Relaxed structures: Ta2C

Films of Ta2C with (11-20) faces were cut to different thicknesses. Each has the bulk's composition, and bare surfaces. The in-plane lattice was held at the bulk's, and all atoms relaxed.

The (11-20) surface of Ta2C (R-3m), 4.6 Å film, relaxed in PBEsol:
9
Lattice="5.266 0 0 -1.8195 5.0433 0 0 0 16.0954" pbc="T T F"
C 2.633 0 6.536
Ta 0.918 1.123 6.673
Ta 2.529 3.921 6.673
Ta 3.531 1.265 8.048
C 1.723 2.522 8.048
Ta -0.084 3.778 8.048
Ta 0.918 1.123 9.422
Ta 2.529 3.921 9.422
C 2.633 0 9.56

The (11-20) surface of Ta2C (R-3m), 6.2 Å film, relaxed in PBEsol:
12
Lattice="5.266 0 0 -1.8195 5.0433 0 0 0 17.6432" pbc="T T F"
C 2.633 0 6.554
Ta 0.88 1.105 6.64
Ta 2.567 3.938 6.64
Ta 3.464 1.293 8.038
C 1.723 2.522 8.009
Ta -0.018 3.75 8.038
C 2.633 0 9.634
Ta 0.892 1.228 9.605
Ta 2.554 3.815 9.605
Ta 3.476 1.416 11.003
Ta -0.03 3.627 11.003
C 1.723 2.522 11.089
